Magnetic moments of ScCoAl (Amm2)

The starting structure is Materials Project mp-1219393.

VASP relaxed the atoms and the lattice in PBE, with PBE PAW potentials (Al, Sc_sv, Co), a 520 eV cutoff, Gaussian smearing of 0.1 eV and 3×6×6 k-points along the computed cell's own vectors. The spins are collinear and spin–orbit coupling is left out, so no moment has an orbital part. An atom's moment is the part within a sphere round it, so the atoms' moments needn't add up to the cell's. In a test, a search of spin orders like the one below ended with antiparallel spins for three in four known antiferromagnets, and with parallel ones for seven in eight ferromagnets.

Computing times, on virtual CPUs of a shared Intel Xeon server
Method | k-points | Work | Runs | Total CPU time
PBE (VASP) | 3×6×6 | 1 cell of 12 atoms, relaxed | 5 | 5.7 h
A total includes any relaxation, mostly from another method's geometry, and further runs for band edges, spin states, other properties or references, whose cells and meshes can differ.

The PBE formation energy is against the pure elements, each relaxed by the same method, and has no fitted corrections. In a test on known compounds, such values lay typically 0.05 eV per atom from measured enthalpies, and over 0.18 in one case of ten. It doesn't show whether the crystal is stable against other compounds.

The crystal is orthorhombic (Amm2). Its 12-atom cell in JSON:
{"lattice_angstrom": [[8.1326, 0.0, 0.0], [0.0, 2.5939, 4.4085], [0.0, -2.5939, 4.4085]], "species": ["Al", "Al", "Al", "Al", "Sc", "Sc", "Sc", "Sc", "Co", "Co", "Co", "Co"], "fractional": [[0.7695, 0.0064, 0.0064], [0.2305, 0.0064, 0.0064], [0.5, 0.6554, 0.164], [0.5, 0.164, 0.6554], [0.7055, 0.6659, 0.6659], [0.8267, 0.3295, 0.3295], [0.1733, 0.3295, 0.3295], [0.2945, 0.6659, 0.6659], [0.5, 0.1642, 0.1642], [0.0, 0.3598, 0.8253], [0.0, 0.8253, 0.3598], [0.0, 0.828, 0.828]]}

Spin moments in μB, in the same order of atoms:
PBE: 0.00 0.00 0.00 0.00 −0.02 −0.03 −0.03 −0.02 −0.01 0.21 0.21 0.33

Property | Method and value
Net spin moment of the 12-atom cell | PBE gives 0.59 μB
Formation energy | PBE gives −0.477 eV/atom
Volume | PBE gives 15.50 Å³ per atom

In PBE the state given has parallel spins, and no gap or one of under 0.1 eV. Its spins started with sizes of 2.5 μB on Co. The crystal was first relaxed from a start with parallel spins, and two other patterns of signs were then tried at that geometry. The first state is the one given. The nearest other had parallel spins, with a net moment of 0.23 μB for this cell, and lay within 1 meV per atom of Co of it, above or below. So small a difference leaves the true order open. The relaxation kept the symmetry of the atoms and their starting spins. Any distortions of under 0.02 Å were then averaged out.